Relaxed structures: CoPtNi2

In CoPtNi2, every Co atom was replaced by Mn, Fe or Pd. Each began in the structure of CoPtNi2, and the atoms and the lattice relaxed within its symmetry.

FePtNi2 (P2/m), spin-polarized, relaxed in PBE (VASP):
{"group": "P2/m", "cell": {"a": 4.456, "b": 2.658, "c": 4.496, "beta": 109.25}, "sites": [["Fe", "1g", 0.5, 0, 0.5], ["Ni", "1a", 0, 0, 0], ["Ni", "1f", 0, 0.5, 0.5], ["Pt", "1e", 0.5, 0.5, 0]]}

PdPtNi2 (P2/m), spin-polarized, relaxed in PBE (VASP):
{"group": "P2/m", "cell": {"a": 4.513, "b": 2.711, "c": 4.685, "beta": 110.16}, "sites": [["Ni", "1a", 0, 0, 0], ["Ni", "1f", 0, 0.5, 0.5], ["Pd", "1g", 0.5, 0, 0.5], ["Pt", "1e", 0.5, 0.5, 0]]}

PdPtNi2 (P2/m), held on the lattice of CoPtNi2, spin-polarized, relaxed in PBE (VASP):
{"group": "P2/m", "cell": {"a": 4.441, "b": 2.633, "c": 4.456, "beta": 109.13}, "sites": [["Ni", "1a", 0, 0, 0], ["Ni", "1f", 0, 0.5, 0.5], ["Pd", "1g", 0.5, 0, 0.5], ["Pt", "1e", 0.5, 0.5, 0]]}
